Relaxed structures: Pb2CrReO6

In Pb2CrReO6, every Cr atom was replaced by Mg or Cu. Each began in the structure of Pb2CrReO6, and the atoms and the lattice relaxed within its symmetry.

Pb2MgReO6 (Fm-3m), unstable to distortion according to a learned potential, relaxed in PBEsol (GPAW):
{"group": "Fm-3m", "cell": {"a": 7.918}, "sites": [["Mg", "4b", 0, 0, 0.5], ["O", "24e", 0, 0, 0.2405], ["Pb", "8c", 0.25, 0.25, 0.25], ["Re", "4a", 0, 0, 0]]}
